Crystal record: VWMnGe (F-43m)

This crystal was modelled from VCrMnGe (F-43m) by replacing Cr by W.

r2SCAN: meta-GGA DFT (VASP), gave the structure
HSE06: hybrid DFT (VASP), at the r2SCAN geometry
PBEsol: plane-wave DFT (GPAW), relaxed for itself
MACE-MPA-0: machine-learned potential, relaxed for itself

Computing times, on virtual CPUs of a shared Intel Xeon server
Method | k-points | One run
r2SCAN (VASP) | 11×11×11 | not given
r2SCAN (GPAW) | 11×11×11 | 2.1 min on 2 CPUs
PBEsol (GPAW) | 11×11×11 | 48 s on 2 CPUs
SCAN (VASP) | 11×11×11 | not given
HSE06 (VASP) | 10×10×10 | not given
RPA@PBEsol (VASP) | n/a | not given
MACE-MPA-0 | n/a | under 1 s on 1 CPU
PBEsol+DMFT (w2dynamics) | 18×18×18 | not given
One run is the wall time to compute the 4-atom cell from scratch, at fixed geometry with those k-points, plus any analysis of its bands, orbitals and charges, which differs between methods. HSE06 (VASP) takes its exact exchange from every second k-point along each axis. The RPA's time for a cell covers about twenty starts of its program, on the primitive cell and several k-meshes, which count as one run. DMFT's k-points and times are for primitive cells, which can have fewer atoms, and one run covers its bands and all the iterations of its loop.

The properties listed below are for a state without spin. A further run found that under PBEsol a magnetic state lies lower, so the missing moment comes from the set-up and isn't that functional's prediction. Bulk VWMnGe was computed without spin, since parallel spins gain little or nothing in it. At its relaxed geometry under PBEsol, an antiparallel start keeps its moments and ends about 20 meV per magnetic atom lower, so the moment, gap and stability given are not the ground state's. The formation energy's elemental references include antiferromagnetic fcc Mn. HSE06 tends to make a metal's bands too wide and its moments too large, so a GGA is often nearer to measurement. The density of states is a broadened average over interpolated bands, and can be 20% or more from the value at the Fermi level itself.

data_VWMnGe
_symmetry_space_group_name_H-M 'F-43m'
_symmetry_Int_Tables_number 216
_cell_length_a 5.976
_cell_length_b 5.976
_cell_length_c 5.976
_cell_angle_alpha 90
_cell_angle_beta 90
_cell_angle_gamma 90
loop_
_atom_site_label
_atom_site_fract_x
_atom_site_fract_y
_atom_site_fract_z
V1 0 0 0
W1 0.25 0.25 0.25
Mn1 0.25 0.25 0.75
Ge1 0 0 0.5

Formation energy (eV/atom): r2SCAN gives 0.172, PBEsol gives 0.035, MACE-MPA-0 gives 0.063
Volume per atom (Å³): r2SCAN gives 13.34, PBEsol gives 13.22, MACE-MPA-0 gives 13.71
Bulk modulus (GPa): MACE-MPA-0 gives 150
Density of states at E_F (states/eV per atom): r2SCAN gives 0.78, HSE06 gives 0.46, PBEsol gives 0.83
Shear modulus (GPa): MACE-MPA-0 gives 30
Debye temperature from elasticity (K): MACE-MPA-0 gives 233

It has no band gap in r2SCAN, and the states at the Fermi level are mainly Mn d and W d. It has none in HSE06 either. SOGGA in the program VASP disagrees on the bulk modulus, giving 251 GPa. Dynamical mean-field theory (PBEsol+DMFT in w2dynamics; U = 6 eV and J = 0.76 eV on Mn d; U = 4.9 eV and J = 0.64 eV on V d) describes the paramagnet at 600 K. Such results depend on U and J. The paramagnet is a metal whose quasiparticles are damped, so its mass enhancement is rough. It has a mass enhancement of 1.9 and unscreened d moments of up to 1.2 μB.

At 0 K, SOGGA in the program VASP finds no imaginary vibration at the zone centre. In r2SCAN it is unstable against its elements, as long as it has no moment. The RPA's numerical error is about 5 meV per atom in a crystal with a clear gap and 15 in one without (40 in a magnetic metal), or at times three times that, so it doesn't resolve smaller differences. Its formation energies count from magnetic elements whose own energies can be 0.1 to 0.2 eV per atom off. In RPA@PBEsol (VASP), at the r2SCAN geometry and so with some strain energy, this crystal's formation energy from the elements is 0.034 eV/atom.